Relaxed structures: MgZn4S5

Films of MgZn4S5 with (100) faces were cut to different thicknesses. Each has the bulk's composition, and bare surfaces. Indices refer to the conventional cell of the ordered crystal (Imm2). On the cubic axes of the simpler crystal in which Mg and Zn aren't told apart, (100) is of the type {110}. The in-plane lattice was held at the bulk's, and all atoms relaxed.

The (100) surface of MgZn4S5 (Imm2), 3.8 Å film, relaxed in r2SCAN:
20
Lattice="5.4435 0 0 0 19.2665 0 0 0 14.9115" pbc="T T F"
S 3.889 2.044 6.214
S 3.889 17.223 6.214
S 3.907 5.833 6.433
S 3.907 13.434 6.433
S 3.744 9.633 6.538
Mg 2.982 0 7.03
Zn 2.94 3.897 7.082
Zn 2.94 15.369 7.082
Zn 2.912 7.666 7.298
Zn 2.912 11.601 7.298
Zn 0.191 1.967 7.613
Zn 0.191 17.299 7.613
Zn 0.219 5.736 7.829
Zn 0.219 13.53 7.829
Mg 0.26 9.633 7.881
S 1.022 0 8.373
S 1.185 3.801 8.479
S 1.185 15.466 8.479
S 1.167 7.59 8.698
S 1.167 11.677 8.698

The (100) surface of MgZn4S5 (Imm2), 3.8 Å film, relaxed in PBEsol:
20
Lattice="5.4152 0 0 0 19.1713 0 0 0 14.9115" pbc="T T F"
S 3.87 2.039 6.199
S 3.87 17.132 6.199
S 3.889 5.807 6.427
S 3.889 13.364 6.427
S 3.707 9.586 6.522
Mg 2.974 0 7.057
Zn 2.927 3.879 7.087
Zn 2.927 15.292 7.087
Zn 2.896 7.626 7.311
Zn 2.896 11.545 7.311
Zn 0.189 1.96 7.601
Zn 0.189 17.212 7.601
Zn 0.219 5.706 7.824
Zn 0.219 13.465 7.824
Mg 0.267 9.586 7.855
S 1 0 8.389
S 1.182 3.779 8.484
S 1.182 15.393 8.484
S 1.162 7.547 8.712
S 1.162 11.625 8.712

The (100) surface of MgZn4S5 (Imm2), 5.7 Å film, relaxed in r2SCAN:
30
Lattice="5.4435 0 0 0 19.2665 0 0 0 16.8229" pbc="T T F"
S 3.964 9.633 6.341
S 4.057 2.009 6.387
S 4.066 5.8 6.402
S 4.066 13.467 6.402
S 4.057 17.257 6.387
Mg 2.83 0 6.707
Zn 2.949 3.904 6.876
Zn 2.947 7.698 6.861
Zn 2.947 11.568 6.861
Zn 2.949 15.362 6.876
S 1.12 0 8.411
Zn 5.232 1.95 8.411
S 1.229 3.849 8.411
Zn 5.285 5.755 8.411
S 1.25 7.64 8.411
Mg 5.29 9.633 8.411
S 1.25 11.626 8.411
Zn 5.285 13.512 8.411
S 1.229 15.417 8.411
Zn 5.232 17.316 8.411
Zn 2.949 3.904 9.947
Zn 2.949 15.362 9.947
Zn 2.947 7.698 9.962
Zn 2.947 11.568 9.962
Mg 2.83 0 10.116
S 4.057 2.009 10.436
S 4.066 5.8 10.421
S 4.066 13.467 10.421
S 4.057 17.257 10.436
S 3.964 9.633 10.482

The (100) surface of MgZn4S5 (Imm2), 5.7 Å film, relaxed in PBEsol:
30
Lattice="5.4152 0 0 0 19.1713 0 0 0 16.8229" pbc="T T F"
S 3.941 9.586 6.329
S 4.05 2.009 6.385
S 4.052 5.772 6.403
S 4.052 13.399 6.403
S 4.05 17.162 6.385
Mg 2.822 0 6.726
Zn 2.937 3.889 6.898
Zn 2.936 7.66 6.883
Zn 2.936 11.511 6.883
Zn 2.937 15.283 6.898
S 1.093 0 8.411
Zn 5.191 1.943 8.411
S 1.213 3.828 8.411
Zn 5.246 5.723 8.411
S 1.237 7.594 8.411
Mg 5.245 9.586 8.411
S 1.237 11.577 8.411
Zn 5.246 13.448 8.411
S 1.213 15.343 8.411
Zn 5.191 17.229 8.411
Zn 2.937 3.889 9.925
Zn 2.936 7.66 9.94
Zn 2.936 11.511 9.94
Zn 2.937 15.283 9.925
Mg 2.822 0 10.097
S 4.05 2.009 10.438
S 4.052 5.772 10.42
S 4.052 13.399 10.42
S 4.05 17.162 10.438
S 3.941 9.586 10.494

The (100) surface of MgZn4S5 (Imm2), 7.6 Å film, relaxed in r2SCAN:
40
Lattice="5.4435 0 0 0 19.2665 0 0 0 18.7344" pbc="T T F"
S 4.085 2.035 6.319
S 3.911 9.633 6.317
S 4.085 17.231 6.319
S 4.06 5.82 6.394
S 4.06 13.447 6.394
Mg 2.947 0 6.777
Zn 3.002 3.908 6.947
Zn 3.002 15.359 6.947
Zn 2.955 7.7 6.968
Zn 2.955 11.567 6.968
Zn 5.34 1.963 8.247
Zn 5.34 17.303 8.247
Zn 5.346 5.759 8.308
Mg 5.316 9.633 8.281
Zn 5.346 13.507 8.308
S 1.182 0 8.401
S 1.278 3.859 8.441
S 1.278 15.407 8.441
S 1.276 7.647 8.504
S 1.276 11.619 8.504
S 3.998 1.986 10.231
S 3.998 17.281 10.231
S 4 5.774 10.294
S 3.904 9.633 10.333
S 4 13.493 10.294
Zn 2.624 3.874 10.426
Zn 2.624 15.392 10.426
Mg 2.595 0 10.453
Zn 2.619 7.67 10.487
Zn 2.619 11.596 10.487
Zn 0.234 1.934 11.766
Zn 0.281 5.726 11.788
Zn 0.281 13.541 11.788
Zn 0.234 17.333 11.766
Mg 0.225 9.633 11.958
S 1.338 3.814 12.34
S 1.338 15.453 12.34
S 1.189 0 12.418
S 1.364 7.598 12.415
S 1.364 11.669 12.415

The (100) surface of MgZn4S5 (Imm2), 7.6 Å film, relaxed in PBEsol:
40
Lattice="5.4152 0 0 0 19.1713 0 0 0 18.7344" pbc="T T F"
S 4.079 2.036 6.323
S 3.874 9.586 6.299
S 4.079 17.135 6.323
S 4.044 5.793 6.4
S 4.044 13.378 6.4
Mg 2.955 0 6.832
Zn 2.994 3.89 6.975
Zn 2.941 7.661 6.992
Zn 2.941 11.51 6.992
Zn 2.994 15.281 6.975
Zn 5.31 1.958 8.253
Zn 5.311 5.729 8.315
Mg 5.278 9.586 8.264
Zn 5.311 13.443 8.315
Zn 5.31 17.213 8.253
S 1.159 0 8.422
S 1.268 3.842 8.451
S 1.265 7.603 8.516
S 1.265 11.568 8.516
S 1.268 15.33 8.451
S 3.973 1.982 10.218
S 3.973 17.189 10.218
S 3.976 5.744 10.284
S 3.867 9.586 10.312
S 3.976 13.427 10.284
Zn 2.603 3.857 10.42
Zn 2.603 15.314 10.42
Mg 2.57 0 10.47
Zn 2.602 7.628 10.481
Zn 2.602 11.544 10.481
Zn 0.234 1.924 11.742
Zn 0.234 17.247 11.742
Zn 0.286 5.695 11.759
Zn 0.286 13.476 11.759
Mg 0.247 9.586 11.902
S 1.337 3.792 12.334
S 1.337 15.379 12.334
S 1.166 0 12.435
S 1.371 7.55 12.411
S 1.371 11.622 12.411
